Computed properties of TiPtRu2 (P4/mmm)

TiPtRu2 was built from TiPtNi2 (P4/mmm) by replacing Ni by Ru.

Method
The geometry is from r2SCAN (our DFT code, 500 eV cutoff) under symmetry constraints. Values from the hybrid HSE06 (our DFT code) follow a separate relaxation.

Computing times, on virtual CPUs of a shared AMD EPYC server
Method | k-points | One run
r2SCAN (our DFT code) | 10×10×10 | 34 s on 1 CPU
LAK (VASP) | 10×10×10 | not given
HSE06 (our DFT code) | 8×8×8 | 69 s on 2 CPUs
One run is the wall time to compute the 4-atom cell from scratch, at fixed geometry with those k-points, plus any analysis of its bands, orbitals and charges, which differs between methods.

The plasma energy is the unscreened one, from the bands' slopes on the Fermi surface, which was sampled on a fine grid of its own, and not on the k-mesh. It is not the plasmon's energy, which is shifted by transitions between bands. Among metals that have been measured, Drude fits to optical data mostly come within 10% of such values for simple and noble metals. They are up to about 40% lower for transition metals and their compounds, and lower still for strongly correlated ones. The mean over directions is a root mean square. Spin-orbit coupling can matter with Pt: in tests on metals with 5d elements, it lowered the plasma energy by 5% typically and 17% at most. The resistivity is only the part that phonons cause in a perfect, ordered crystal, by the Boltzmann equation with harmonic phonons and no thermal expansion. In tests, half of 74 compounds measured 1.1 to 2 times r2SCAN's value, or 1.2 to 2.1 times PBEsol's, in part from their defects. A quarter measured more, carbides often several times as much, and a few about a third less than was computed. Spin-orbit coupling is left out, and can matter with Pt: in tests with Ta, W, Re, Ir and Pt, leaving it out put the resistivity 4 to 36% low. The mean over directions is the inverse of the mean conductivity, and is near a polycrystal's value. HSE06 tends to make a metal's bands too wide and its moments too large, so a GGA is often nearer to measurement.

Properties
Method | Formation energy (eV/atom) | Volume per atom (Å³) | Resistivity from phonons at 300 K (mean over directions), in μΩ cm | Drude plasma energy (mean over directions), in eV
r2SCAN | −0.521 | 14.27 | 20.0 | 6.48
HSE06 | −0.574 | 14.06 | n/a | n/a

It has no band gap in r2SCAN. It has none in HSE06 either.

Stability
At 0 K, r2SCAN finds no imaginary vibration in a supercell of 256 atoms.

Structure
The crystal is tetragonal (P4/mmm). Its primitive cell in extended XYZ format, in Å:
4
Lattice="3.8328 0 0 0 3.8328 0 0 0 3.8855" pbc="T T T"
Ti 0 0 0
Ru 0 1.916 1.943
Ru 1.916 0 1.943
Pt 1.916 1.916 0